Computed properties of InBiNb2O8 (I-4)

InBiNb2O8 was derived from BiVO4 (C2/c) by making a 1 + 1 superlattice of Bi and In (001) planes, then replacing V by Nb.

Method
HSE06: hybrid DFT (VASP), gave the structure
r2SCAN: meta-GGA DFT (VASP), relaxed for itself
CHGNet 0.3.0+D3(BJ): machine-learned potential, relaxed for itself

Computing times, on virtual CPUs of a shared Intel Xeon server
Method | k-points | One run
HSE06 (VASP) | 3×3×3 | 7.2 min on 16 CPUs
r2SCAN (VASP) | 5×5×5 | 5.2 min on 1 CPU
mBJ (VASP) | 5×5×5 | 13 min on 1 CPU
M06-SX (VASP) | 3×3×3 | 3.7 min on 12 CPUs
CHGNet 0.3.0+D3(BJ) | n/a | under 1 s on 1 CPU
One run is the wall time to compute the 12-atom cell from scratch, at fixed geometry with those k-points, plus any analysis of its bands, orbitals and charges, which differs between methods. Semilocal runs correct the energies, forces and stresses of HSE06 (VASP) for a coarse k-mesh, and a single run's time leaves them out.

A machine-learned potential finds that this structure, once disturbed, distorts and gains at least 6 meV per atom. Spin-orbit coupling is left out of the properties listed below, though the crystal holds Bi. The HSE06 k-mesh is coarse, which can put its gap about 0.05 eV off.

Structure
The crystal is tetragonal (I-4). Its primitive cell in fractional coordinates:
a, b, c = 5.187, 5.187, 6.629 Å; α, β, γ = 66.97°, 113.03°, 90°
O 0.4529 0.718 0.5663
O 0.5228 0.2891 0.4195
O 0.1134 0.2158 0.5663
O 0.8967 0.7914 0.4195
O 0.7158 0.9529 0.9337
O 0.2914 0.0228 0.0805
O 0.218 0.6134 0.9337
O 0.7891 0.3967 0.0805
Nb 0.625 0.125 0.25
Nb 0.375 0.875 0.75
In 0.125 0.625 0.25
Bi 0.875 0.375 0.75

Properties
Property | HSE06 | r2SCAN | CHGNet 0.3.0+D3(BJ)
Band gap (eV) | 2.91 | 2.05 | n/a
Formation energy (eV/atom) | −2.219 | −2.390 | n/a
Volume per atom (Å³) | 12.38 | 12.44 | 12.67
Bulk modulus (GPa) | n/a | n/a | 137
Harmonic-mean electron mass (m_e) | 1.103 | 1.116 | n/a

In HSE06 the gap is indirect. mBJ in the program VASP disagrees on the harmonic-mean electron mass, giving 1.488 m_e.

Stability
At 0 K, CHGNet 0.3.0+D3(BJ) finds no imaginary vibration in a supercell of 48 atoms.